Relaxed structures: HfZrO4

In HfZrO4 at 7.5 GPa, every Zr atom was replaced by V or W. Each began in the structure of HfZrO4, and the atoms and the lattice relaxed at 7.5 GPa within its symmetry.

HfZrO4 (Pc), at 7.5 GPa, relaxed in PBEsol (VASP):
{"group": "Pc", "cell": {"a": 5.003, "b": 5.184, "c": 5.116, "beta": 98.4}, "sites": [["Hf", "2a", 0.2788, 0.2906, 0.709], ["O", "2a", 0.0874, 0.3875, 0.3195], ["O", "2a", 0.4413, 0.0102, 0.9851], ["O", "2a", 0.5534, 0.4885, 0.0124], ["O", "2a", 0.9154, 0.1171, 0.6858], ["Zr", "2a", 0.7237, 0.2095, 0.2881]]}

HfVO4 (Pc), at 7.5 GPa, spin-polarized, relaxed in PBEsol (VASP):
{"group": "Pc", "cell": {"a": 4.842, "b": 4.784, "c": 5.236, "beta": 96.54}, "sites": [["Hf", "2a", 0.2974, 0.2841, 0.7125], ["O", "2a", 0.0466, 0.4695, 0.3967], ["O", "2a", 0.4221, 0.0722, 0.3918], ["O", "2a", 0.5636, 0.4474, 0.0385], ["O", "2a", 0.9095, 0.0399, 0.6353], ["V", "2a", 0.7607, 0.2297, 0.3252]]}

HfWO4 (Pc), at 7.5 GPa, relaxed in PBEsol (VASP):
{"group": "Pc", "cell": {"a": 4.948, "b": 4.972, "c": 5.237, "beta": 102.44}, "sites": [["Hf", "2a", 0.2889, 0.3038, 0.7091], ["O", "2a", 0.0554, 0.4242, 0.3499], ["O", "2a", 0.4369, 0.0008, 0.9866], ["O", "2a", 0.578, 0.4984, 0.0164], ["O", "2a", 0.9239, 0.074, 0.641], ["W", "2a", 0.7169, 0.2034, 0.297]]}
